Relaxed structures: TiWN2

The Ti and W atoms of TiWN2 were arranged in different patterns on the sites that they share. All patterns used one cell of 12 atoms with 6 of these sites, and the atoms and the lattice relaxed.

TiWN2 (P-6m2), P-6m2 order with 8% unlike pairs, relaxed in r2SCAN (VASP):
{"group": "P-6m2", "cell": {"a": 2.878, "c": 16.72}, "sites": [["N", "2i", "2/3", "1/3", 0.081], ["N", "2i", "2/3", "1/3", 0.2489], ["N", "2i", "2/3", "1/3", 0.4151], ["Ti", "1a", 0, 0, 0], ["Ti", "2g", 0, 0, 0.1601], ["W", "1b", 0, 0, 0.5], ["W", "2g", 0, 0, 0.329]]}

TiWN2 (P-6m2), P-6m2 order with 8% unlike pairs, relaxed in PBEsol (VASP):
{"group": "P-6m2", "cell": {"a": 2.858, "c": 16.631}, "sites": [["N", "2i", "2/3", "1/3", 0.0812], ["N", "2i", "2/3", "1/3", 0.2477], ["N", "2i", "2/3", "1/3", 0.4144], ["Ti", "1a", 0, 0, 0], ["Ti", "2g", 0, 0, 0.1601], ["W", "1b", 0, 0, 0.5], ["W", "2g", 0, 0, 0.3286]]}

TiWN2 (P-6m2), P-6m2 order with 8% unlike pairs, relaxed in LDA (SIESTA):
{"group": "P-6m2", "cell": {"a": 2.843, "c": 16.54}, "sites": [["N", "2i", "2/3", "1/3", 0.0812], ["N", "2i", "2/3", "1/3", 0.2477], ["N", "2i", "2/3", "1/3", 0.4145], ["Ti", "1a", 0, 0, 0], ["Ti", "2g", 0, 0, 0.1603], ["W", "1b", 0, 0, 0.5], ["W", "2g", 0, 0, 0.3287]]}

TiWN2 (P-6m2), P-6m2 order with 25% unlike pairs, relaxed in r2SCAN (VASP):
{"group": "P-6m2", "cell": {"a": 2.862, "c": 5.618}, "sites": [["N", "2i", "2/3", "1/3", 0.2408], ["Ti", "1b", 0, 0, 0.5], ["W", "1a", 0, 0, 0]]}

TiWN2 (P-6m2), P-6m2 order with 25% unlike pairs, relaxed in PBEsol (VASP):
{"group": "P-6m2", "cell": {"a": 2.846, "c": 5.57}, "sites": [["N", "2i", "2/3", "1/3", 0.2434], ["Ti", "1b", 0, 0, 0.5], ["W", "1a", 0, 0, 0]]}

TiWN2 (P-6m2), P-6m2 order with 25% unlike pairs, relaxed in LDA (SIESTA):
{"group": "P-6m2", "cell": {"a": 2.83, "c": 5.538}, "sites": [["N", "2i", "2/3", "1/3", 0.2562], ["Ti", "1a", 0, 0, 0], ["W", "1b", 0, 0, 0.5]]}

TiWN2 (P3m1), relaxed in r2SCAN (VASP):
{"group": "P3m1", "cell": {"a": 2.872, "c": 16.77}, "sites": [["N", "1c", "2/3", "1/3", 0.0859], ["N", "1c", "2/3", "1/3", 0.2543], ["N", "1c", "2/3", "1/3", 0.415], ["N", "1c", "2/3", "1/3", 0.5878], ["N", "1c", "2/3", "1/3", 0.7528], ["N", "1c", "2/3", "1/3", 0.9173], ["Ti", "1a", 0, 0, 0.0067], ["Ti", "1a", 0, 0, 0.1653], ["Ti", "1a", 0, 0, 0.501], ["W", "1a", 0, 0, 0.334], ["W", "1a", 0, 0, 0.6676], ["W", "1a", 0, 0, 0.8382]]}

TiWN2 (P3m1), relaxed in PBEsol (VASP):
{"group": "P3m1", "cell": {"a": 2.854, "c": 16.649}, "sites": [["N", "1c", "2/3", "1/3", 0.086], ["N", "1c", "2/3", "1/3", 0.2535], ["N", "1c", "2/3", "1/3", 0.4155], ["N", "1c", "2/3", "1/3", 0.5867], ["N", "1c", "2/3", "1/3", 0.7528], ["N", "1c", "2/3", "1/3", 0.9184], ["Ti", "1a", 0, 0, 0.0066], ["Ti", "1a", 0, 0, 0.1655], ["Ti", "1a", 0, 0, 0.5009], ["W", "1a", 0, 0, 0.3339], ["W", "1a", 0, 0, 0.6674], ["W", "1a", 0, 0, 0.8385]]}

TiWN2 (P3m1), relaxed in LDA (SIESTA):
{"group": "P3m1", "cell": {"a": 2.839, "c": 16.555}, "sites": [["N", "1c", "2/3", "1/3", 0.086], ["N", "1c", "2/3", "1/3", 0.2534], ["N", "1c", "2/3", "1/3", 0.4156], ["N", "1c", "2/3", "1/3", 0.5865], ["N", "1c", "2/3", "1/3", 0.7528], ["N", "1c", "2/3", "1/3", 0.9186], ["Ti", "1a", 0, 0, 0.0066], ["Ti", "1a", 0, 0, 0.1657], ["Ti", "1a", 0, 0, 0.5009], ["W", "1a", 0, 0, 0.3339], ["W", "1a", 0, 0, 0.6674], ["W", "1a", 0, 0, 0.8385]]}
